Relaxed structures: PtAu5

Films of PtAu5 with (010) faces were cut to different thicknesses. Each has the bulk's composition, and bare surfaces. The in-plane lattice was held at the bulk's, and all atoms relaxed.

PtAu5 (Cmmm), relaxed in r2SCAN:
{"group": "Cmmm", "cell": {"a": 4.172, "b": 12.049, "c": 4.085}, "sites": [["Au", "2c", 0, 0.5, 0.5], ["Au", "4i", 0, 0.3341, 0], ["Au", "4j", 0, 0.1645, 0.5], ["Pt", "2a", 0, 0, 0]]}

PtAu5 (Cmmm), relaxed in r2SCAN+SOC:
{"group": "Cmmm", "cell": {"a": 4.155, "b": 12.028, "c": 4.075}, "sites": [["Au", "2c", 0, 0.5, 0.5], ["Au", "4i", 0, 0.3342, 0], ["Au", "4j", 0, 0.1648, 0.5], ["Pt", "2a", 0, 0, 0]]}

The (010) surface of PtAu5 (Cmmm), 6.0 Å film, relaxed in r2SCAN:
6
Lattice="4.0877 0 0 0 4.1704 0 0 0 16.959" pbc="T T F"
Au 0 0 6.522
Au 2.044 2.085 6.521
Au 2.044 0 8.48
Pt 0 2.085 8.48
Au 0 0 10.437
Au 2.044 2.085 10.438

The (010) surface of PtAu5 (Cmmm), 6.0 Å film, relaxed in PBEsol:
6
Lattice="4.0603 0 0 0 4.1221 0 0 0 16.959" pbc="T T F"
Au 0 0 6.533
Au 2.03 2.061 6.532
Au 2.03 0 8.48
Pt 0 2.061 8.48
Au 0 0 10.426
Au 2.03 2.061 10.427

The (010) surface of PtAu5 (Cmmm), 6.0 Å film, relaxed in r2SCAN+SOC:
6
Lattice="4.0759 0 0 0 4.1559 0 0 0 16.959" pbc="T T F"
Au 0 0 6.525
Au 2.038 2.078 6.524
Au 2.038 0 8.48
Pt 0 2.078 8.48
Au 0 0 10.434
Au 2.038 2.078 10.436

The (010) surface of PtAu5 (Cmmm), 11.9 Å film, relaxed in r2SCAN:
12
Lattice="4.0877 0 0 0 4.1704 0 0 0 22.9252" pbc="T T F"
Au 0 0 6.48
Au 2.044 2.085 6.489
Pt 0 2.085 8.441
Au 2.044 0 8.452
Au 0 0 10.447
Au 2.044 2.085 10.434
Au 2.044 0 12.491
Au 0 2.085 12.478
Pt 0 0 14.484
Au 2.044 2.085 14.474
Au 2.044 0 16.436
Au 0 2.085 16.446

The (010) surface of PtAu5 (Cmmm), 11.9 Å film, relaxed in PBEsol:
12
Lattice="4.0603 0 0 0 4.1221 0 0 0 22.9252" pbc="T T F"
Au 0 0 6.524
Au 2.03 2.061 6.535
Au 2.03 0 8.479
Pt 0 2.061 8.472
Au 2.03 2.061 10.449
Au 0 0 10.457
Au 2.03 0 12.476
Au 0 2.061 12.468
Au 2.03 2.061 14.446
Pt 0 0 14.454
Au 2.03 0 16.39
Au 0 2.061 16.401

The (010) surface of PtAu5 (Cmmm), 11.9 Å film, relaxed in r2SCAN+SOC:
12
Lattice="4.0759 0 0 0 4.1559 0 0 0 22.9252" pbc="T T F"
Au 0 0 6.491
Au 2.038 2.078 6.502
Pt 0 2.078 8.447
Au 2.038 0 8.457
Au 0 0 10.45
Au 2.038 2.078 10.44
Au 2.038 0 12.485
Au 0 2.078 12.476
Pt 0 0 14.478
Au 2.038 2.078 14.468
Au 2.038 0 16.423
Au 0 2.078 16.434

The (010) surface of PtAu5 (Cmmm), 17.9 Å film, relaxed in r2SCAN:
18
Lattice="4.0877 0 0 0 4.1704 0 0 0 28.8913" pbc="T T F"
Au 0 0 6.467
Au 2.044 2.085 6.475
Au 2.044 0 8.43
Pt 0 2.085 8.424
Au 0 0 10.423
Au 2.044 2.085 10.41
Au 0 2.085 12.449
Au 2.044 0 12.465
Pt 0 0 14.446
Au 2.044 2.085 14.446
Au 2.044 0 16.427
Au 0 2.085 16.442
Au 0 0 18.468
Au 2.044 2.085 18.481
Au 2.044 0 20.461
Pt 0 2.085 20.467
Au 0 0 22.424
Au 2.044 2.085 22.416

The (010) surface of PtAu5 (Cmmm), 17.9 Å film, relaxed in PBEsol:
18
Lattice="4.0603 0 0 0 4.1221 0 0 0 28.8913" pbc="T T F"
Au 0 0 6.533
Au 2.03 2.061 6.544
Au 2.03 0 8.483
Pt 0 2.061 8.478
Au 0 0 10.458
Au 2.03 2.061 10.451
Au 2.03 0 12.478
Au 0 2.061 12.467
Pt 0 0 14.446
Au 2.03 2.061 14.446
Au 2.03 0 16.414
Au 0 2.061 16.424
Au 0 0 18.433
Au 2.03 2.061 18.44
Au 2.03 0 20.409
Pt 0 2.061 20.413
Au 2.03 2.061 22.348
Au 0 0 22.358

The (010) surface of PtAu5 (Cmmm), 17.9 Å film, relaxed in r2SCAN+SOC:
18
Lattice="4.0759 0 0 0 4.1559 0 0 0 28.8913" pbc="T T F"
Au 0 0 6.478
Au 2.038 2.078 6.487
Au 2.038 0 8.437
Pt 0 2.078 8.43
Au 0 0 10.427
Au 2.038 2.078 10.418
Au 2.038 0 12.465
Au 0 2.078 12.451
Pt 0 0 14.446
Au 2.038 2.078 14.446
Au 2.038 0 16.427
Au 0 2.078 16.44
Au 0 0 18.464
Au 2.038 2.078 18.473
Au 2.038 0 20.455
Pt 0 2.078 20.461
Au 0 0 22.413
Au 2.038 2.078 22.404
